Relaxed structures: Sr4N2BrI

In Sr4N2BrI, one N atom in 8 was replaced by C, O or P. All runs used one cell of 32 atoms, in which the atoms and the lattice relaxed.

Sr4N2BrI (R-3m), relaxed in HSEsol:
{"group": "R-3m", "cell": {"a": 3.921, "c": 44.741}, "sites": [["Br", "3b", 0, 0, 0.5], ["I", "3a", 0, 0, 0], ["N", "6c", 0, 0, 0.2472], ["Sr", "6c", 0, 0, 0.1154], ["Sr", "6c", 0, 0, 0.3902]]}

C substituting for N in Sr4N2BrI (R-3m), 1 in 8, spin-polarized, relaxed in r2SCAN:
{"group": "R3m", "cell": {"a": 8.009, "c": 45.154}, "sites": [["Br", "3a", 0, 0, 0.0007], ["Br", "9b", 0.0008, 0.5004, 0], ["C", "3a", 0, 0, 0.2527], ["I", "3a", 0, 0, 0.4991], ["I", "9b", 0.1669, 0.3339, 0.8334], ["N", "3a", 0, 0, 0.7471], ["N", "9b", 0, 0.5, 0.2529], ["N", "9b", 0, 0.5, 0.7471], ["Sr", "3a", 0, 0, 0.1097], ["Sr", "3a", 0, 0, 0.3847], ["Sr", "3a", 0, 0, 0.6159], ["Sr", "3a", 0, 0, 0.8898], ["Sr", "9b", 0.0003, 0.5001, 0.3847], ["Sr", "9b", 0.0089, 0.5044, 0.6155], ["Sr", "9b", 0.1668, 0.3337, 0.443], ["Sr", "9b", 0.1713, 0.3426, 0.2235]]}

C substituting for N in Sr4N2BrI (R-3m), 1 in 8, spin-polarized, relaxed in PBEsol:
{"group": "R3m", "cell": {"a": 7.902, "c": 44.744}, "sites": [["Br", "3a", 0, 0, 0.0007], ["Br", "9b", 0.0007, 0.5004, 0], ["C", "3a", 0, 0, 0.2527], ["I", "3a", 0, 0, 0.4991], ["I", "9b", 0.1669, 0.3339, 0.8334], ["N", "3a", 0, 0, 0.7472], ["N", "9b", 0, 0.5, 0.2529], ["N", "9b", 0, 0.5, 0.7472], ["Sr", "3a", 0, 0, 0.1099], ["Sr", "3a", 0, 0, 0.3846], ["Sr", "3a", 0, 0, 0.6161], ["Sr", "3a", 0, 0, 0.8895], ["Sr", "9b", 0.0003, 0.5001, 0.3846], ["Sr", "9b", 0.0083, 0.5042, 0.6156], ["Sr", "9b", 0.1668, 0.3337, 0.4432], ["Sr", "9b", 0.171, 0.342, 0.2233]]}

C substituting for N in Sr4N2BrI (R-3m), 1 in 8, spin-polarized, relaxed in HSEsol:
{"group": "R3m", "cell": {"a": 7.899, "c": 44.67}, "sites": [["Br", "3a", 0, 0, 0.5008], ["Br", "9b", 0.0008, 0.5004, 0.5], ["C", "3a", 0, 0, 0.7527], ["I", "3a", 0, 0, 0.9991], ["I", "9b", 0.1669, 0.3339, 0.3334], ["N", "3a", 0, 0, 0.2472], ["N", "9b", 0, 0.5, 0.7529], ["N", "9b", 0, 0.5, 0.2472], ["Sr", "3a", 0, 0, 0.1159], ["Sr", "3a", 0, 0, 0.3897], ["Sr", "3a", 0, 0, 0.6097], ["Sr", "3a", 0, 0, 0.8847], ["Sr", "9b", 0.0003, 0.5002, 0.8847], ["Sr", "9b", 0.0093, 0.5046, 0.1155], ["Sr", "9b", 0.1669, 0.3337, 0.943], ["Sr", "9b", 0.1715, 0.343, 0.7234]]}

O substituting for N in Sr4N2BrI (R-3m), 1 in 8, relaxed in r2SCAN:
{"group": "R3m", "cell": {"a": 7.931, "c": 45.027}, "sites": [["Br", "3a", 0, 0, 0.0008], ["Br", "9b", 0.1679, 0.3357, 0.3341], ["I", "3a", 0, 0, 0.4992], ["I", "9b", 0.0013, 0.5006, 0.4993], ["N", "3a", 0, 0, 0.2529], ["N", "9b", 0, 0.5, 0.7471], ["N", "9b", 0.1667, 0.3334, 0.5862], ["O", "3a", 0, 0, 0.7469], ["Sr", "3a", 0, 0, 0.1106], ["Sr", "3a", 0, 0, 0.3837], ["Sr", "3a", 0, 0, 0.6155], ["Sr", "3a", 0, 0, 0.8902], ["Sr", "9b", 0.0002, 0.5001, 0.8902], ["Sr", "9b", 0.0052, 0.5026, 0.1101], ["Sr", "9b", 0.1667, 0.3335, 0.9489], ["Sr", "9b", 0.1692, 0.3383, 0.7176]]}

O substituting for N in Sr4N2BrI (R-3m), 1 in 8, relaxed in PBEsol:
{"group": "R3m", "cell": {"a": 7.828, "c": 44.612}, "sites": [["Br", "3a", 0, 0, 0.5009], ["Br", "9b", 0.1678, 0.3357, 0.834], ["I", "3a", 0, 0, 0.9991], ["I", "9b", 0.0012, 0.5006, 0.9993], ["N", "3a", 0, 0, 0.7529], ["N", "9b", 0.1667, 0.3333, 0.5805], ["N", "9b", 0.1667, 0.3334, 0.0862], ["O", "3a", 0, 0, 0.2469], ["Sr", "3a", 0, 0, 0.1156], ["Sr", "3a", 0, 0, 0.39], ["Sr", "3a", 0, 0, 0.6108], ["Sr", "3a", 0, 0, 0.8836], ["Sr", "9b", 0.0002, 0.5001, 0.3899], ["Sr", "9b", 0.0048, 0.5024, 0.6103], ["Sr", "9b", 0.1667, 0.3335, 0.4491], ["Sr", "9b", 0.169, 0.338, 0.2175]]}

P substituting for N in Sr4N2BrI (R-3m), 1 in 8, relaxed in r2SCAN:
{"group": "R3m", "cell": {"a": 8.085, "c": 45.293}, "sites": [["Br", "3a", 0, 0, 0.4979], ["Br", "9b", 0.0014, 0.5007, 0.4994], ["I", "3a", 0, 0, 0.0024], ["I", "9b", 0.1667, 0.3334, 0.3337], ["N", "3a", 0, 0, 0.7528], ["N", "9b", 0.1667, 0.3333, 0.5804], ["N", "9b", 0.1667, 0.3334, 0.0862], ["P", "3a", 0, 0, 0.2475], ["Sr", "3a", 0, 0, 0.1153], ["Sr", "3a", 0, 0, 0.3905], ["Sr", "3a", 0, 0, 0.6105], ["Sr", "3a", 0, 0, 0.8837], ["Sr", "9b", 0.0013, 0.5006, 0.3907], ["Sr", "9b", 0.0246, 0.5123, 0.6113], ["Sr", "9b", 0.1673, 0.3347, 0.4483], ["Sr", "9b", 0.1783, 0.3566, 0.2164]]}

P substituting for N in Sr4N2BrI (R-3m), 1 in 8, relaxed in PBEsol:
{"group": "R3m", "cell": {"a": 7.979, "c": 44.867}, "sites": [["Br", "3a", 0, 0, 0.0023], ["Br", "9b", 0.1672, 0.3343, 0.3338], ["I", "3a", 0, 0, 0.4974], ["I", "9b", 0.1668, 0.3335, 0.833], ["N", "3a", 0, 0, 0.7472], ["N", "9b", 0, 0.5, 0.2529], ["N", "9b", 0, 0.5, 0.7472], ["P", "3a", 0, 0, 0.2524], ["Sr", "3a", 0, 0, 0.1098], ["Sr", "3a", 0, 0, 0.3847], ["Sr", "3a", 0, 0, 0.6163], ["Sr", "3a", 0, 0, 0.8894], ["Sr", "9b", 0.0014, 0.5007, 0.3849], ["Sr", "9b", 0.0234, 0.5117, 0.6171], ["Sr", "9b", 0.1674, 0.3347, 0.4429], ["Sr", "9b", 0.1791, 0.3583, 0.2217]]}

P substituting for N in Sr4N2BrI (R-3m), 1 in 8, relaxed in HSEsol:
{"group": "R3m", "cell": {"a": 7.977, "c": 44.798}, "sites": [["Br", "3a", 0, 0, 0.9978], ["Br", "9b", 0.0012, 0.5006, 0.9995], ["I", "3a", 0, 0, 0.5025], ["I", "9b", 0.0001, 0.5001, 0.5004], ["N", "3a", 0, 0, 0.2528], ["N", "9b", 0.1667, 0.3333, 0.5861], ["N", "9b", 0.1667, 0.3334, 0.0804], ["P", "3a", 0, 0, 0.7476], ["Sr", "3a", 0, 0, 0.1105], ["Sr", "3a", 0, 0, 0.3838], ["Sr", "3a", 0, 0, 0.6152], ["Sr", "3a", 0, 0, 0.8904], ["Sr", "9b", 0.0013, 0.5007, 0.8906], ["Sr", "9b", 0.0252, 0.5126, 0.1114], ["Sr", "9b", 0.1674, 0.3348, 0.9483], ["Sr", "9b", 0.1786, 0.3571, 0.7164]]}
